Relaxed structures: Fe3B

A uniaxial stress strained Fe3B along [001]. Positive strain is tensile. The atoms and the rest of the lattice relaxed, so that the only stress is the imposed one.

Fe3B (Pnma), spin-polarized, relaxed in PBEsol:
{"group": "Pnma", "cell": {"a": 5.245, "b": 6.522, "c": 4.32}, "sites": [["B", "4c", 0.1131, 0.75, 0.4222], ["Fe", "4c", 0.0218, 0.25, 0.1238], ["Fe", "8d", 0.1797, 0.0523, 0.652]]}

Fe3B (Pnma), spin-polarized, relaxed in HSE06 (doubtful):
{"group": "Pnma", "cell": {"a": 5.568, "b": 6.733, "c": 4.394}, "sites": [["B", "4c", 0.112, 0.75, 0.4235], ["Fe", "4c", 0.0217, 0.25, 0.1116], ["Fe", "8d", 0.1793, 0.0552, 0.6443]]}

Fe3B (Pnma), +0.5% uniaxial strain along [001], spin-polarized, relaxed in PBEsol:
{"group": "Pnma", "cell": {"a": 5.238, "b": 6.513, "c": 4.342}, "sites": [["B", "4c", 0.1133, 0.75, 0.4232], ["Fe", "4c", 0.0215, 0.25, 0.124], ["Fe", "8d", 0.1798, 0.0523, 0.6523]]}

Fe3B (Pnma), +0.5% uniaxial strain along [001], spin-polarized, relaxed in HSE06 (doubtful):
{"group": "Pnma", "cell": {"a": 5.567, "b": 6.717, "c": 4.419}, "sites": [["B", "4c", 0.112, 0.75, 0.4242], ["Fe", "4c", 0.0218, 0.25, 0.1118], ["Fe", "8d", 0.1799, 0.0551, 0.6434]]}

Fe3B (Pnma), +1% uniaxial strain along [001], spin-polarized, relaxed in PBEsol:
{"group": "Pnma", "cell": {"a": 5.228, "b": 6.502, "c": 4.363}, "sites": [["B", "4c", 0.1136, 0.75, 0.4244], ["Fe", "4c", 0.0213, 0.25, 0.1243], ["Fe", "8d", 0.18, 0.0524, 0.6527]]}

Fe3B (Pnma), +1% uniaxial strain along [001], spin-polarized, relaxed in HSE06 (doubtful):
{"group": "Pnma", "cell": {"a": 5.563, "b": 6.708, "c": 4.441}, "sites": [["B", "4c", 0.1119, 0.75, 0.4246], ["Fe", "4c", 0.0218, 0.25, 0.1117], ["Fe", "8d", 0.1804, 0.0549, 0.6425]]}

Fe3B (Pnma), +1.5% uniaxial strain along [001], spin-polarized, relaxed in PBEsol:
{"group": "Pnma", "cell": {"a": 5.221, "b": 6.492, "c": 4.385}, "sites": [["B", "4c", 0.1139, 0.75, 0.4255], ["Fe", "4c", 0.0209, 0.25, 0.1246], ["Fe", "8d", 0.1801, 0.0525, 0.653]]}

Fe3B (Pnma), +1.5% uniaxial strain along [001], spin-polarized, relaxed in HSE06 (doubtful):
{"group": "Pnma", "cell": {"a": 5.56, "b": 6.699, "c": 4.463}, "sites": [["B", "4c", 0.1116, 0.75, 0.4245], ["Fe", "4c", 0.0222, 0.25, 0.1121], ["Fe", "8d", 0.1812, 0.0545, 0.6412]]}

Fe3B (Pnma), +1.5% uniaxial strain along [001], other dimensions held, spin-polarized, relaxed in PBEsol:
{"group": "Pnma", "cell": {"a": 5.245, "b": 6.522, "c": 4.385}, "sites": [["B", "4c", 0.1146, 0.75, 0.4253], ["Fe", "4c", 0.0212, 0.25, 0.1247], ["Fe", "8d", 0.1794, 0.053, 0.6526]]}

Fe3B (Pnma), +1.5% uniaxial strain along [001], other dimensions held, spin-polarized, relaxed in HSE06 (doubtful):
{"group": "Pnma", "cell": {"a": 5.569, "b": 6.731, "c": 4.463}, "sites": [["B", "4c", 0.1116, 0.75, 0.424], ["Fe", "4c", 0.0223, 0.25, 0.1125], ["Fe", "8d", 0.1811, 0.0545, 0.6415]]}
